Relaxed structures: Mg2Co3Ni3C2

In Mg2Co3Ni3C2, every Ni atom was replaced by Pd or Pt. Each began in the structure of Mg2Co3Ni3C2, and the atoms and the lattice relaxed within its symmetry.

Mg2Co3Pd3C2 (P-4m2), held on the lattice of Mg2Co3Ni3C2, relaxed in PBEsol (VASP):
{"group": "P-4m2", "cell": {"a": 3.742, "c": 7.514}, "sites": [["C", "2f", 0.5, 0.5, 0.2618], ["Co", "1c", 0.5, 0.5, 0.5], ["Co", "2g", 0, 0.5, 0.7338], ["Mg", "1a", 0, 0, 0], ["Mg", "1d", 0, 0, 0.5], ["Pd", "1b", 0.5, 0.5, 0], ["Pd", "2g", 0, 0.5, 0.2644]]}
